Trigonal MnNiSbI from first principles

MnNiSbI was derived from FeNiAsBr (P3m1; itself made from NiTe by substitution) by replacing As by Sb, then replacing Br by I, then replacing Fe by Mn.

Method
PBEsol: plane-wave DFT (VASP), gave the structure

Computing times, on virtual CPUs of a shared server
Method | k-points | One run
PBEsol (VASP) | 11×11×7 | 2.6 min on 4 CPUs
One run is the wall time to compute the 4-atom cell from scratch, at fixed geometry with those k-points, plus any analysis of its bands, orbitals and charges, which differs between methods.

A machine-learned potential finds that this structure, once disturbed, distorts and gains at least 108 meV per atom. The density of states is a broadened average over interpolated bands, and can be 20% or more from the value at the Fermi level itself. The formation energy's elemental references include the I2 molecule and antiferromagnetic fcc Mn. The Fermi velocity is from interpolated bands, which at times puts it 10 to 20% too low. The spins were started parallel, and another order may lie lower.

Structure
The crystal is trigonal (P3m1). Its primitive cell in POSCAR format:
MnNiSbI
1.0
3.9686 0 0
-1.9843 3.4369 0
0 0 5.9067
Mn Ni Sb I
1 1 1 1
Direct
0 0 0.0274
0 0 0.4616
0.3333 0.6667 0.268
0.6667 0.3333 0.743

Properties
Property | PBEsol
Formation energy (eV/atom) | 0.040
Spin moment per atom (μB) | 0.81
Volume per atom (Å³) | 20.14
Density of states at E_F (states/eV per atom) | 0.54
Mean Fermi velocity (10⁵ m/s) | 3.7

It has no band gap in PBEsol, and the states at the Fermi level are mainly Ni d and Mn d. The machine-learned potential MACE-MPA-0 has no result, as it relaxes the parent to another structure.

Stability
In PBEsol it is unstable against its elements.